Relaxed structures: La2Ni2Ga3Al

Biaxial strain was applied to La2Ni2Ga3Al in the (010) plane. Positive strain is tensile. Indices refer to the conventional cell of the ordered crystal (Amm2). The atoms and the rest of the lattice relaxed, so that the only stress is the imposed one.

La2Ni2Ga3Al (Amm2), relaxed in r2SCAN+rVV10 (VASP):
{"group": "Amm2", "cell": {"a": 4.211, "b": 4.254, "c": 17.632}, "sites": [["Al", "2b", 0.5, 0, 0.7092], ["Ga", "2a", 0, 0, 0.4999], ["Ga", "2b", 0.5, 0, 0.0001], ["Ga", "2b", 0.5, 0, 0.2913], ["La", "2a", 0, 0, 0.1387], ["La", "2a", 0, 0, 0.8605], ["Ni", "2b", 0.5, 0, 0.4288], ["Ni", "2b", 0.5, 0, 0.5715]]}

La2Ni2Ga3Al (Amm2), relaxed in PBE (CP2K):
{"group": "Amm2", "cell": {"a": 4.265, "b": 4.306, "c": 17.77}, "sites": [["Al", "2b", 0.5, 0, 0.7089], ["Ga", "2a", 0, 0, 0.5], ["Ga", "2b", 0.5, 0, 0.0001], ["Ga", "2b", 0.5, 0, 0.2912], ["La", "2a", 0, 0, 0.1395], ["La", "2a", 0, 0, 0.8599], ["Ni", "2b", 0.5, 0, 0.4283], ["Ni", "2b", 0.5, 0, 0.572]]}

La2Ni2Ga3Al (Amm2), -3% biaxial strain in the (010) plane, relaxed in PBEsol (VASP):
{"group": "Amm2", "cell": {"a": 4.053, "b": 4.31, "c": 17.01}, "sites": [["Al", "2b", 0.5, 0, 0.7095], ["Ga", "2a", 0, 0, 0.5001], ["Ga", "2b", 0.5, 0, 0.0003], ["Ga", "2b", 0.5, 0, 0.2902], ["La", "2a", 0, 0, 0.1397], ["La", "2a", 0, 0, 0.8605], ["Ni", "2b", 0.5, 0, 0.4278], ["Ni", "2b", 0.5, 0, 0.572]]}

La2Ni2Ga3Al (Amm2), -3% biaxial strain in the (010) plane, relaxed in r2SCAN+rVV10 (VASP):
{"group": "Amm2", "cell": {"a": 4.084, "b": 4.324, "c": 17.104}, "sites": [["Al", "2b", 0.5, 0, 0.7094], ["Ga", "2a", 0, 0, 0.5001], ["Ga", "2b", 0.5, 0, 0.0003], ["Ga", "2b", 0.5, 0, 0.2904], ["La", "2a", 0, 0, 0.1395], ["La", "2a", 0, 0, 0.8605], ["Ni", "2b", 0.5, 0, 0.4281], ["Ni", "2b", 0.5, 0, 0.5718]]}

La2Ni2Ga3Al (Amm2), -3% biaxial strain in the (010) plane, relaxed in PBE (CP2K):
{"group": "Amm2", "cell": {"a": 4.136, "b": 4.382, "c": 17.239}, "sites": [["Al", "2b", 0.5, 0, 0.7094], ["Ga", "2a", 0, 0, 0.5], ["Ga", "2b", 0.5, 0, 0.0003], ["Ga", "2b", 0.5, 0, 0.29], ["La", "2a", 0, 0, 0.1402], ["La", "2a", 0, 0, 0.86], ["Ni", "2b", 0.5, 0, 0.4278], ["Ni", "2b", 0.5, 0, 0.5723]]}

La2Ni2Ga3Al (Amm2), -1.5% biaxial strain in the (010) plane, relaxed in PBEsol (VASP):
{"group": "Amm2", "cell": {"a": 4.116, "b": 4.271, "c": 17.273}, "sites": [["Al", "2b", 0.5, 0, 0.7092], ["Ga", "2a", 0, 0, 0.5], ["Ga", "2b", 0.5, 0, 0.0002], ["Ga", "2b", 0.5, 0, 0.2909], ["La", "2a", 0, 0, 0.1392], ["La", "2a", 0, 0, 0.8606], ["Ni", "2b", 0.5, 0, 0.4282], ["Ni", "2b", 0.5, 0, 0.5717]]}

La2Ni2Ga3Al (Amm2), -1.5% biaxial strain in the (010) plane, relaxed in r2SCAN+rVV10 (VASP):
{"group": "Amm2", "cell": {"a": 4.147, "b": 4.289, "c": 17.368}, "sites": [["Al", "2b", 0.5, 0, 0.7093], ["Ga", "2a", 0, 0, 0.5], ["Ga", "2b", 0.5, 0, 0.0002], ["Ga", "2b", 0.5, 0, 0.2909], ["La", "2a", 0, 0, 0.1391], ["La", "2a", 0, 0, 0.8605], ["Ni", "2b", 0.5, 0, 0.4285], ["Ni", "2b", 0.5, 0, 0.5716]]}

La2Ni2Ga3Al (Amm2), -1.5% biaxial strain in the (010) plane, relaxed in PBE (CP2K):
{"group": "Amm2", "cell": {"a": 4.2, "b": 4.343, "c": 17.506}, "sites": [["Al", "2b", 0.5, 0, 0.7091], ["Ga", "2a", 0, 0, 0.5001], ["Ga", "2b", 0.5, 0, 0.0003], ["Ga", "2b", 0.5, 0, 0.2905], ["La", "2a", 0, 0, 0.1398], ["La", "2a", 0, 0, 0.86], ["Ni", "2b", 0.5, 0, 0.4281], ["Ni", "2b", 0.5, 0, 0.5721]]}

La2Ni2Ga3Al (Amm2), +1.5% biaxial strain in the (010) plane, relaxed in PBEsol (VASP):
{"group": "Amm2", "cell": {"a": 4.241, "b": 4.197, "c": 17.799}, "sites": [["Al", "2b", 0.5, 0, 0.2911], ["Ga", "2a", 0, 0, 0.5002], ["Ga", "2b", 0.5, 0, 0], ["Ga", "2b", 0.5, 0, 0.7078], ["La", "2a", 0, 0, 0.1393], ["La", "2a", 0, 0, 0.8618], ["Ni", "2b", 0.5, 0, 0.4285], ["Ni", "2b", 0.5, 0, 0.5713]]}

La2Ni2Ga3Al (Amm2), +1.5% biaxial strain in the (010) plane, relaxed in r2SCAN+rVV10 (VASP):
{"group": "Amm2", "cell": {"a": 4.273, "b": 4.218, "c": 17.897}, "sites": [["Al", "2b", 0.5, 0, 0.2906], ["Ga", "2a", 0, 0, 0.5002], ["Ga", "2b", 0.5, 0, 0], ["Ga", "2b", 0.5, 0, 0.7084], ["La", "2a", 0, 0, 0.1395], ["La", "2a", 0, 0, 0.8617], ["Ni", "2b", 0.5, 0, 0.4286], ["Ni", "2b", 0.5, 0, 0.571]]}

La2Ni2Ga3Al (Amm2), +1.5% biaxial strain in the (010) plane, relaxed in PBE (CP2K):
{"group": "Amm2", "cell": {"a": 4.328, "b": 4.27, "c": 18.039}, "sites": [["Al", "2b", 0.5, 0, 0.2912], ["Ga", "2a", 0, 0, 0.5001], ["Ga", "2b", 0.5, 0, 0.7084], ["Ga", "2b", 0.5, 0, 0.9999], ["La", "2a", 0, 0, 0.1401], ["La", "2a", 0, 0, 0.8608], ["Ni", "2b", 0.5, 0, 0.428], ["Ni", "2b", 0.5, 0, 0.5714]]}

La2Ni2Ga3Al (Amm2), +3% biaxial strain in the (010) plane, relaxed in PBEsol (VASP):
{"group": "Amm2", "cell": {"a": 4.304, "b": 4.155, "c": 18.063}, "sites": [["Al", "2b", 0.5, 0, 0.2912], ["Ga", "2a", 0, 0, 0.5003], ["Ga", "2b", 0.5, 0, 0.0002], ["Ga", "2b", 0.5, 0, 0.707], ["La", "2a", 0, 0, 0.1392], ["La", "2a", 0, 0, 0.8624], ["Ni", "2b", 0.5, 0, 0.4285], ["Ni", "2b", 0.5, 0, 0.5712]]}

La2Ni2Ga3Al (Amm2), +3% biaxial strain in the (010) plane, relaxed in r2SCAN+rVV10 (VASP):
{"group": "Amm2", "cell": {"a": 4.336, "b": 4.18, "c": 18.162}, "sites": [["Al", "2b", 0.5, 0, 0.2904], ["Ga", "2a", 0, 0, 0.5004], ["Ga", "2b", 0.5, 0, 0.0001], ["Ga", "2b", 0.5, 0, 0.708], ["La", "2a", 0, 0, 0.1397], ["La", "2a", 0, 0, 0.862], ["Ni", "2b", 0.5, 0, 0.4287], ["Ni", "2b", 0.5, 0, 0.5708]]}

La2Ni2Ga3Al (Amm2), +3% biaxial strain in the (010) plane, relaxed in PBE (CP2K):
{"group": "Amm2", "cell": {"a": 4.392, "b": 4.228, "c": 18.306}, "sites": [["Al", "2b", 0.5, 0, 0.2913], ["Ga", "2a", 0, 0, 0.5001], ["Ga", "2b", 0.5, 0, 0.7081], ["Ga", "2b", 0.5, 0, 0.9999], ["La", "2a", 0, 0, 0.1403], ["La", "2a", 0, 0, 0.861], ["Ni", "2b", 0.5, 0, 0.428], ["Ni", "2b", 0.5, 0, 0.5714]]}

La2Ni2Ga3Al (Amm2), +3% biaxial strain in the (010) plane, other dimensions held, relaxed in PBEsol (VASP):
{"group": "Amm2", "cell": {"a": 4.304, "b": 4.234, "c": 18.063}, "sites": [["Al", "2b", 0.5, 0, 0.2913], ["Ga", "2a", 0, 0, 0.5003], ["Ga", "2b", 0.5, 0, 0.0001], ["Ga", "2b", 0.5, 0, 0.7072], ["La", "2a", 0, 0, 0.1388], ["La", "2a", 0, 0, 0.8626], ["Ni", "2b", 0.5, 0, 0.429], ["Ni", "2b", 0.5, 0, 0.5707]]}

La2Ni2Ga3Al (Amm2), +3% biaxial strain in the (010) plane, other dimensions held, relaxed in r2SCAN+rVV10 (VASP):
{"group": "Amm2", "cell": {"a": 4.336, "b": 4.254, "c": 18.162}, "sites": [["Al", "2b", 0.5, 0, 0.2906], ["Ga", "2a", 0, 0, 0.5003], ["Ga", "2b", 0.5, 0, 0.0001], ["Ga", "2b", 0.5, 0, 0.7079], ["La", "2a", 0, 0, 0.1393], ["La", "2a", 0, 0, 0.8622], ["Ni", "2b", 0.5, 0, 0.4292], ["Ni", "2b", 0.5, 0, 0.5703]]}

La2Ni2Ga3Al (Amm2), +3% biaxial strain in the (010) plane, other dimensions held, relaxed in PBE (CP2K):
{"group": "Amm2", "cell": {"a": 4.392, "b": 4.306, "c": 18.306}, "sites": [["Al", "2b", 0.5, 0, 0.2915], ["Ga", "2a", 0, 0, 0.5001], ["Ga", "2b", 0.5, 0, 0.7081], ["Ga", "2b", 0.5, 0, 0.9999], ["La", "2a", 0, 0, 0.1398], ["La", "2a", 0, 0, 0.8613], ["Ni", "2b", 0.5, 0, 0.4285], ["Ni", "2b", 0.5, 0, 0.5707]]}
